Relaxed structures: C3H5NTe2

Hydrostatic pressure was applied to C3H5NTe2. The atoms and the lattice relaxed at each pressure.

C3H5NTe2 (P-1), relaxed in HSE06+D3 (VASP):
{"group": "P-1", "cell": {"a": 6.041, "b": 7.238, "c": 8.612, "alpha": 85.22, "beta": 73.79, "gamma": 73.35}, "sites": [["C", "2i", 0.0346, 0.6815, 0.2861], ["C", "2i", 0.1194, 0.9709, 0.7051], ["C", "2i", 0.2312, 0.7117, 0.1409], ["H", "2i", 0.0418, 0.4307, 0.7356], ["H", "2i", 0.1045, 0.6391, 0.3922], ["H", "2i", 0.1934, 0.7029, 0.0256], ["H", "2i", 0.3204, 0.1525, 0.6012], ["H", "2i", 0.4037, 0.6117, 0.1429], ["N", "2i", 0.1589, 0.1402, 0.6745], ["Te", "2i", 0.2372, 0.0026, 0.1681], ["Te", "2i", 0.3672, 0.7108, 0.6354]]}

C3H5NTe2 (P-1), at 1 GPa, relaxed in HSE06+D3 (VASP):
{"group": "P-1", "cell": {"a": 5.638, "b": 7.028, "c": 8.263, "alpha": 89.86, "beta": 79.86, "gamma": 73.74}, "sites": [["C", "2i", 0.029, 0.6553, 0.2633], ["C", "2i", 0.1194, 0.9866, 0.707], ["C", "2i", 0.2228, 0.6848, 0.1213], ["H", "2i", 0.0629, 0.4535, 0.7687], ["H", "2i", 0.1162, 0.6022, 0.3696], ["H", "2i", 0.1687, 0.6788, 0.0016], ["H", "2i", 0.3273, 0.1668, 0.6112], ["H", "2i", 0.4048, 0.5788, 0.1221], ["N", "2i", 0.1641, 0.1582, 0.6853], ["Te", "2i", 0.2441, 0.9802, 0.1652], ["Te", "2i", 0.3743, 0.7181, 0.6286]]}

C3H5NTe2 (P-1), at 1 GPa, relaxed in rVV10 (our DFT code):
{"group": "P-1", "cell": {"a": 5.582, "b": 7.026, "c": 8.184, "alpha": 90.33, "beta": 98.43, "gamma": 106.13}, "sites": [["C", "2i", 0.028, 0.3521, 0.742], ["C", "2i", 0.1175, 0.0102, 0.292], ["C", "2i", 0.2206, 0.323, 0.8845], ["H", "2i", 0.0701, 0.5409, 0.2245], ["H", "2i", 0.1193, 0.4079, 0.6342], ["H", "2i", 0.1616, 0.3256, 0.0063], ["H", "2i", 0.3273, 0.8282, 0.3879], ["H", "2i", 0.4044, 0.4304, 0.8829], ["N", "2i", 0.1648, 0.837, 0.3114], ["Te", "2i", 0.2527, 0.0234, 0.8361], ["Te", "2i", 0.3791, 0.2813, 0.3715]]}

C3H5NTe2 (P-1), at 1 GPa, relaxed in r2SCAN+D3(BJ) (our DFT code):
{"group": "P-1", "cell": {"a": 5.598, "b": 7.028, "c": 8.182, "alpha": 89.7, "beta": 80.88, "gamma": 73.37}, "sites": [["C", "2i", 0.0284, 0.6513, 0.2606], ["C", "2i", 0.1198, 0.9889, 0.7085], ["C", "2i", 0.2208, 0.6811, 0.1181], ["H", "2i", 0.0654, 0.4561, 0.7725], ["H", "2i", 0.1182, 0.5966, 0.368], ["H", "2i", 0.1628, 0.6784, 0.9974], ["H", "2i", 0.328, 0.1691, 0.6126], ["H", "2i", 0.4037, 0.5736, 0.1191], ["N", "2i", 0.1657, 0.1611, 0.6882], ["Te", "2i", 0.2458, 0.9769, 0.1641], ["Te", "2i", 0.3772, 0.7205, 0.6287]]}

C3H5NTe2 (P-1), at 2 GPa, relaxed in HSE06+D3 (VASP):
{"group": "P-1", "cell": {"a": 5.522, "b": 6.893, "c": 8.044, "alpha": 90.69, "beta": 98.37, "gamma": 105.99}, "sites": [["C", "2i", 0.0285, 0.3542, 0.7427], ["C", "2i", 0.1172, 0.0098, 0.2927], ["C", "2i", 0.2233, 0.3229, 0.8845], ["H", "2i", 0.0686, 0.5377, 0.2202], ["H", "2i", 0.1189, 0.4131, 0.6342], ["H", "2i", 0.167, 0.3288, 0.0082], ["H", "2i", 0.3272, 0.827, 0.3879], ["H", "2i", 0.4078, 0.4306, 0.8815], ["N", "2i", 0.1635, 0.8354, 0.3125], ["Te", "2i", 0.2483, 0.023, 0.8361], ["Te", "2i", 0.3761, 0.2813, 0.3733]]}

C3H5NTe2 (P-1), at 2 GPa, relaxed in rVV10 (our DFT code):
{"group": "P-1", "cell": {"a": 5.506, "b": 6.926, "c": 7.978, "alpha": 91.36, "beta": 96.76, "gamma": 105.96}, "sites": [["C", "2i", 0.0217, 0.3611, 0.7446], ["C", "2i", 0.1149, 0.0062, 0.293], ["C", "2i", 0.2135, 0.3335, 0.8886], ["H", "2i", 0.0838, 0.5344, 0.2183], ["H", "2i", 0.1165, 0.4222, 0.6353], ["H", "2i", 0.1492, 0.3346, 0.0134], ["H", "2i", 0.3286, 0.8254, 0.3904], ["H", "2i", 0.3976, 0.4447, 0.8871], ["N", "2i", 0.1656, 0.832, 0.3128], ["Te", "2i", 0.256, 0.0319, 0.8373], ["Te", "2i", 0.3802, 0.2804, 0.3716]]}

C3H5NTe2 (P-1), at 2 GPa, relaxed in r2SCAN+D3(BJ) (our DFT code):
{"group": "P-1", "cell": {"a": 5.51, "b": 6.878, "c": 7.98, "alpha": 90.39, "beta": 97.58, "gamma": 106.24}, "sites": [["C", "2i", 0.0275, 0.3587, 0.744], ["C", "2i", 0.1171, 0.0075, 0.2918], ["C", "2i", 0.2204, 0.3268, 0.8865], ["H", "2i", 0.0708, 0.5339, 0.2185], ["H", "2i", 0.1196, 0.4185, 0.6344], ["H", "2i", 0.161, 0.3297, 0.011], ["H", "2i", 0.327, 0.8239, 0.3877], ["H", "2i", 0.4048, 0.436, 0.8832], ["N", "2i", 0.1646, 0.832, 0.3108], ["Te", "2i", 0.2494, 0.0257, 0.8367], ["Te", "2i", 0.3767, 0.2792, 0.3732]]}

C3H5NTe2 (P-1), at 4 GPa, relaxed in HSE06+D3 (VASP):
{"group": "P-1", "cell": {"a": 5.333, "b": 6.437, "c": 8.01, "alpha": 86.69, "beta": 81.89, "gamma": 74.65}, "sites": [["C", "2i", 0.0469, 0.6391, 0.2198], ["C", "2i", 0.0971, 0.9842, 0.7065], ["C", "2i", 0.2704, 0.6984, 0.1049], ["H", "2i", 0.0599, 0.4426, 0.8495], ["H", "2i", 0.1214, 0.5288, 0.3211], ["H", "2i", 0.2507, 0.6958, 0.9718], ["H", "2i", 0.3024, 0.199, 0.6254], ["H", "2i", 0.4572, 0.5926, 0.1303], ["N", "2i", 0.1406, 0.1742, 0.7023], ["Te", "2i", 0.2654, 0.0189, 0.1628], ["Te", "2i", 0.3571, 0.7173, 0.6017]]}

C3H5NTe2 (P-1), at 4 GPa, relaxed in rVV10 (our DFT code):
{"group": "P-1", "cell": {"a": 5.401, "b": 6.699, "c": 7.789, "alpha": 90.54, "beta": 95.42, "gamma": 105.61}, "sites": [["C", "2i", 0.0257, 0.371, 0.7516], ["C", "2i", 0.1076, 0.0055, 0.2944], ["C", "2i", 0.2191, 0.3348, 0.8936], ["H", "2i", 0.0862, 0.5273, 0.204], ["H", "2i", 0.1226, 0.4457, 0.6413], ["H", "2i", 0.1533, 0.3319, 0.0224], ["H", "2i", 0.3209, 0.8147, 0.392], ["H", "2i", 0.4057, 0.4486, 0.8896], ["N", "2i", 0.1585, 0.8247, 0.3125], ["Te", "2i", 0.2633, 0.0255, 0.8379], ["Te", "2i", 0.3766, 0.2816, 0.3768]]}

C3H5NTe2 (P-1), at 4 GPa, relaxed in r2SCAN+D3(BJ) (our DFT code):
{"group": "P-1", "cell": {"a": 5.312, "b": 6.288, "c": 8.094, "alpha": 85.55, "beta": 82.48, "gamma": 74.95}, "sites": [["C", "2i", 0.0509, 0.6335, 0.2131], ["C", "2i", 0.0933, 0.9838, 0.709], ["C", "2i", 0.2744, 0.6995, 0.102], ["H", "2i", 0.0565, 0.4477, 0.8574], ["H", "2i", 0.1264, 0.5174, 0.3138], ["H", "2i", 0.2561, 0.6994, 0.97], ["H", "2i", 0.2958, 0.2097, 0.6321], ["H", "2i", 0.4618, 0.5935, 0.1303], ["N", "2i", 0.1376, 0.1791, 0.7093], ["Te", "2i", 0.2656, 0.029, 0.1593], ["Te", "2i", 0.3501, 0.7211, 0.5961]]}
